Relaxed structures: V2HfMoO8

Films of V2HfMoO8 were cut with (010) or (100) faces. Each has the bulk's composition, and bare surfaces. Indices refer to the conventional cell of the ordered crystal (Cmm2). On the tetragonal axes of the simpler crystal in which Mo and Hf aren't told apart, (010) is of the type {110} and (100) is of the type {110}. The in-plane lattice was held at the bulk's, and all atoms relaxed.

The (010) surface of V2HfMoO8 (Cmm2), 10.0 Å film, spin-polarized, relaxed in PBEsol:
36
Lattice="5.8468 0 0 0 6.5544 0 0 0 22.5169" pbc="T T F"
O 1.416 3.277 6.569
O 4.342 3.277 6.703
O 0.073 1.317 7.749
O 2.86 1.278 7.693
Mo 2.814 3.277 7.652
O 0.073 5.237 7.749
O 2.86 5.277 7.693
V 5.824 3.277 7.947
V 1.428 0 8.004
Hf 4.407 0 8.117
O 1.515 3.277 9.195
O 4.377 3.277 9.179
O 1.45 0 9.794
O 4.431 0 10.036
V 0.227 0 11.258
Mo 2.798 0 11.258
O 0.121 1.913 11.258
O 2.847 1.922 11.258
V 1.479 3.277 11.258
Hf 4.448 3.277 11.258
O 0.121 4.642 11.258
O 2.847 4.633 11.258
O 4.431 0 12.481
O 1.45 0 12.723
O 1.515 3.277 13.322
O 4.377 3.277 13.338
Hf 4.407 0 14.4
V 1.428 0 14.513
V 5.824 3.277 14.57
O 0.073 1.317 14.768
O 2.86 1.278 14.824
O 0.073 5.237 14.768
O 2.86 5.277 14.824
Mo 2.814 3.277 14.865
O 4.342 3.277 15.814
O 1.416 3.277 15.948

The (100) surface of V2HfMoO8 (Cmm2), 9.8 Å film, spin-polarized, relaxed in PBEsol:
36
Lattice="6.6739 0 0 0 5.8468 0 0 0 22.282" pbc="T T F"
O 0 0.084 6.569
O 0 2.834 6.581
V 0 1.458 7.569
O 1.981 1.439 7.653
O 4.693 1.439 7.653
O 2.118 4.398 7.674
O 4.556 4.398 7.674
Hf 0 4.407 7.9
V 3.337 0.137 7.963
Mo 3.337 2.834 7.972
O 0 0.108 9.228
O 0 2.78 9.195
O 3.337 0.085 9.739
O 3.337 2.85 9.781
V 0 0.192 11.141
O 1.443 1.429 11.141
V 3.337 1.436 11.141
O 5.231 1.429 11.141
Mo 0 2.768 11.141
O 1.282 4.358 11.141
O 5.392 4.358 11.141
Hf 3.337 4.458 11.141
O 3.337 0.085 12.543
O 3.337 2.85 12.501
O 0 0.108 13.054
O 0 2.78 13.087
V 3.337 0.137 14.319
Mo 3.337 2.834 14.31
Hf 0 4.407 14.382
O 1.981 1.439 14.629
O 4.693 1.439 14.629
O 2.118 4.398 14.608
O 4.556 4.398 14.608
V 0 1.458 14.714
O 0 0.084 15.713
O 0 2.834 15.701
